Ta4Ru2NiAl9 (P4mm)

Ta4Ru2NiAl9 was derived from Ti4Ru2NiAl9 (P4mm; itself made from Ti4NiAl11 by substitution) by replacing Ti by Ta.

Our DFT code relaxed the cell in r2SCAN, with our DFT code's soft PAW datasets, plane waves to 500 eV, Gaussian smearing of 0.1 eV. A copy was also relaxed with the hybrid HSE06 (our DFT code) and PBEsol (our DFT code).

Computing times, on virtual CPUs of a shared AMD EPYC server
Method | k-points | One run
r2SCAN (our DFT code) | 8×8×2 | 1.8 min on 1 CPU
PBEsol (our DFT code) | 8×8×2 | 60 s on 1 CPU
revTPSS (VASP) | 8×8×2 | not given
HSE12s (our DFT code) | 8×8×2 | 2.4 min on 6 CPUs
HSE06 (our DFT code) | 8×8×2 | 1.9 min on 6 CPUs
One run is the wall time to compute the 16-atom cell from scratch, at fixed geometry with those k-points, plus any analysis of its bands, orbitals and charges, which differs between methods.

The properties listed below are for a state with no moment on Ni. HSE06 tends to make a metal's bands too wide and its moments too large, so a GGA is often nearer to measurement. The density of states is a broadened average over interpolated bands, and can be 20% or more from the value at the Fermi level itself.

Tetragonal, P4mm (No. 99), with a = 3.902 Å, c = 15.891 Å
Al 2c (0, 1/2, 0.0116), 2c (0, 1/2, 0.4967), 2c (0, 1/2, 0.2449), 2c (0, 1/2, 0.7483), 1b (1/2, 1/2, 0.8731)
Ta 1b (1/2, 1/2, 0.3749), 1a (0, 0, 0.8876), 1a (0, 0, 0.1243), 1b (1/2, 1/2, 0.6204)
Ni 1b (1/2, 1/2, 0.1293)
Ru 1a (0, 0, 0.6229), 1a (0, 0, 0.3645)

Property | Method and value
Formation energy (eV/atom) | r2SCAN gives −0.282, HSE06 gives −0.305, PBEsol gives −0.237
Volume per atom (Å³) | r2SCAN gives 15.12, HSE06 gives 15.11, PBEsol gives 15.00
Bulk modulus (GPa) | r2SCAN gives 167, HSE06 gives 166, PBEsol gives 165
Density of states within 0.4 eV of E_F (states/eV per atom) | r2SCAN gives 0.63, HSE06 gives 0.46, PBEsol gives 0.68

It has no band gap in r2SCAN, and the states at the Fermi level are mainly Ta d and Ru d. It has none in HSE12s or HSE06 either.

At 0 K, PBEsol finds no imaginary vibration at the zone centre, though the machine-learned potential PET-OMat-S finds it unstable, with imaginary vibration in a supercell of 64 atoms (down to 60i cm⁻¹).